Relaxed structures: PtGa2

One point defect at a time was put into PtGa2: Ga vacancy; Pt interstitial. The perfect cell has 24 atoms. Its lattice was held, and the atoms relaxed.

A neutral Ga vacancy in PtGa2 (Fm-3m), 24-atom cell, relaxed in r2SCAN (VASP):
{"group": "F-43m", "cell": {"a": 11.869}, "sites": [["Ga", "4a", 0, 0, 0], ["Ga", "4b", 0, 0, 0.5], ["Ga", "4c", 0.25, 0.25, 0.25], ["Ga", "24f", 0, 0, 0.2471], ["Ga", "24g", 0.0055, 0.25, 0.75], ["Pt", "16e", 0.122, 0.122, 0.622], ["Pt", "16e", 0.1254, 0.1254, 0.1254]]}

A neutral Ga vacancy in PtGa2 (Fm-3m), 24-atom cell, relaxed in PBE (GPAW):
{"group": "F-43m", "cell": {"a": 12.018}, "sites": [["Ga", "4a", 0, 0, 0], ["Ga", "4b", 0, 0, 0.5], ["Ga", "4c", 0.25, 0.25, 0.25], ["Ga", "24f", 0, 0, 0.2474], ["Ga", "24g", 0.0062, 0.25, 0.75], ["Pt", "16e", 0.1218, 0.1218, 0.6218], ["Pt", "16e", 0.1253, 0.1253, 0.1253]]}

A neutral Pt interstitial in PtGa2 (Fm-3m), 24-atom cell, relaxed in r2SCAN (VASP):
{"group": "Fm-3m", "cell": {"a": 11.869}, "sites": [["Ga", "32f", 0.1235, 0.1235, 0.1235], ["Ga", "32f", 0.1295, 0.1295, 0.3705], ["Pt", "4b", 0, 0, 0.5], ["Pt", "8c", 0.25, 0.25, 0.25], ["Pt", "24e", 0, 0, 0.2519]]}

A neutral Pt interstitial in PtGa2 (Fm-3m), 24-atom cell, relaxed in PBE (GPAW):
{"group": "Fm-3m", "cell": {"a": 12.018}, "sites": [["Ga", "32f", 0.1234, 0.1234, 0.1234], ["Ga", "32f", 0.1294, 0.1294, 0.3706], ["Pt", "4b", 0, 0, 0.5], ["Pt", "8c", 0.25, 0.25, 0.25], ["Pt", "24e", 0, 0, 0.2521]]}
